TiGe3As4O2 (P1)

TiGe3As4O2 was modelled from Si2N2O (Cmc21) by replacing Si by Ge, then replacing N by As, then replacing 25% of the Ge by Ti in an ordered pattern.

We optimised the atoms and lattice with plane-wave PBE in VASP. For comparison we relaxed it with the machine-learned potential MACE-MPA-0.

Computing times, on virtual CPUs of a shared server
Method | k-points | One run
PBE (VASP) | 4×4×4 | 6.4 min on 1 CPU
MACE-MPA-0 | n/a | under 1 s on 1 CPU
One run is the wall time to compute the 10-atom cell from scratch, at fixed geometry with those k-points, plus any analysis of its bands, orbitals and charges, which differs between methods.

The crystal is triclinic (P1). Its primitive cell in POSCAR format:
TiGe3As4O2
1.0
5.4117 -3.3646 0.0741
5.4143 3.3692 0.0228
0.0572 -0.0487 6.2956
As O Ti Ge
4 2 1 3
Direct
0.9616 0.344 0.6555
0.0479 0.6749 0.1455
0.3401 0.9229 0.157
0.6551 0.0526 0.6542
0.7502 0.2589 0.1881
0.2578 0.7459 0.6592
0.9888 0.3145 0.2493
0.0097 0.6945 0.7554
0.3141 0.9832 0.7625
0.6747 0.0085 0.2586

Ti has 3 As at 2.56 to 2.57 and 1 O at 1.76 Å; Ge has 3 As at 2.47 to 2.52 and 1 O at 1.83 to 1.91 Å.

Band gap (eV): PBE gives 0.29
Formation energy (eV/atom): PBE gives −0.509, MACE-MPA-0 gives −0.600
Volume per atom (Å³): PBE gives 22.94, MACE-MPA-0 gives 23.46
Bulk modulus (GPa): MACE-MPA-0 gives 23

At 0 K, PBE finds no imaginary vibration at the zone centre.